CoCr3O7 (R-3)

The starting structure is that of ZnMn3O7 (R-3), with Mn replaced by Cr, and Zn replaced by Co.

Method
VASP relaxed the atoms and the lattice in PBE+U, with PBE PAW potentials (O, Cr_pv, Co), a 520 eV cutoff, Gaussian smearing of 0.05 eV, U = 3.7 eV on Cr d, U = 3.32 eV on Co d and 4×4×4 k-points along the computed cell's own vectors. r2SCAN was run once at that geometry, with no U, from the same starting spins. Its potential for Cr has the 3p shell in the core. The spins are collinear and spin–orbit coupling is left out, so no moment has an orbital part. An atom's moment is the part within a sphere round it, so the atoms' moments needn't add up to the cell's. In a test, such moments on V to Ni lay typically 0.2 to 0.4 μB from measured ordered moments. In a test, a search of spin orders like the one below ended with antiparallel spins for three in four known antiferromagnets, and with parallel ones for seven in eight ferromagnets.

Computing times, on virtual CPUs of a shared server
Method | k-points | Work | Runs | Total CPU time
PBE+U (VASP) | 4×4×4 | 1 cell of 22 atoms, relaxed | 12 | 7.8 h
r2SCAN (VASP) | 4×4×4 | 1 cell of 22 atoms, fixed geometry | 1 | 35 min
A total includes any relaxation, mostly from another method's geometry, and further runs for band edges, spin states, other properties or references, whose cells and meshes can differ.

The PBE+U formation energy is against the pure elements, each relaxed by the same method but with no U on Cr or Co. It includes the fitted corrections of Wang et al. (2021) that the Materials Project uses: −0.687 eV for each O, −1.999 eV for each Cr and −1.638 eV for each Co. In a test on known compounds, such values lay typically 0.05 eV per atom from measured enthalpies, and over 0.18 in one case of ten. It doesn't show whether the crystal is stable against other compounds.

Results
Property | Method and value
Net spin moment of the 22-atom cell | PBE+U gives 6.00 μB, r2SCAN gives 6.00 μB
Formation energy | PBE+U gives −1.845 eV/atom
Volume | PBE+U gives 11.41 Å³ per atom

In PBE+U the state given has antiparallel spins that don't cancel, and a gap at the computed k-points. Its spins started with sizes of 4 μB on Cr and 4 μB on Co. The crystal was first relaxed from a start with parallel spins, and two other patterns of signs were then tried at that geometry. The lower lay 5 meV per atom of Co or Cr below the first state, so it was relaxed in its turn and is the one given. The first had parallel spins, with a net moment of 18.00 μB for this cell. So small a difference leaves the true order open. The relaxation kept the symmetry of the atoms and their starting spins. Any distortions of under 0.02 Å were then averaged out.

Structure
The crystal is trigonal, R-3 (No. 148, hexagonal axes), with a = 7.755 Å, c = 14.460 Å. These and the sites are of the conventional cell, and the computed one has 22 atoms.

Element | Site | Position | Spin moment in PBE+U (μB) | Spin moment in r2SCAN (μB)
O | 18f | 0.0957, 0.6165, 0.0665 | −0.10 | −0.11
O | 18f | 0.2529, 0.0551, 0.0709 | −0.19 | −0.24
O | 6c | 0, 0, 0.2652 | −0.10 | −0.12
Cr | 18f | 0.1336, 0.4216, 0.0058 | 2.26 | 2.34
Co | 6c | 0, 0, 0.1295 | −2.75 | −2.81